Computed properties of Mg2RhIn (Cmcm)

This crystal was built from Rh3In (P63/mmc) by replacing 66.7% of the Rh by Mg in an ordered pattern.

Method
Structure relaxed by r2SCAN in the program VASP. Relaxed separately: PBEsol (GPAW), the machine-learned potential SevenNet-0 and AM05 (VASP).

Computing times, on virtual CPUs of a shared Intel Xeon server
Method | k-points | One run
r2SCAN (VASP) | 8×8×8 | not given
r2SCAN (GPAW) | 8×8×8 | 3.6 min on 8 CPUs
PBEsol (GPAW) | 8×8×8 | 1.7 min on 8 CPUs
AM05 (VASP) | 8×8×8 | not given
rSCAN (GPAW) | 8×8×8 | 6.2 min on 8 CPUs
SCAN+rVV10 (VASP) | 8×8×8 | not given
SevenNet-0 | n/a | under 1 s on 1 CPU
One run is the wall time to compute the 8-atom cell from scratch, at fixed geometry with those k-points, plus any analysis of its bands, orbitals and charges, which differs between methods.

The density of states is a broadened average over interpolated bands, and can be 20% or more from the value at the Fermi level itself.

Properties
Formation energy (eV/atom): r2SCAN gives −0.384, PBEsol gives −0.343, SevenNet-0 gives −0.362, AM05 gives −0.306
Volume per atom (Å³): r2SCAN gives 17.65, PBEsol gives 17.44, SevenNet-0 gives 18.18, AM05 gives 17.49
Density of states within 0.4 eV of E_F (states/eV per atom): r2SCAN gives 0.41, PBEsol gives 0.43, AM05 gives 0.43

It has no band gap in r2SCAN, and the states at the Fermi level are mainly Rh d.

Stability
At 0 K, SevenNet-0 finds it unstable, with imaginary vibration at the zone centre (down to 26i cm⁻¹). Its r2SCAN energy of mixing from Rh3In and Mg3In in the P63/mmc structure is −247 meV/atom.

Structure
Orthorhombic, Cmcm (No. 63), with a = 5.855 Å, b = 10.255 Å, c = 4.702 Å
Mg 8g (0.238, 0.0851, 1/4)
Rh 4c (0, 0.1659, 3/4)
In 4c (0, 0.3285, 1/4)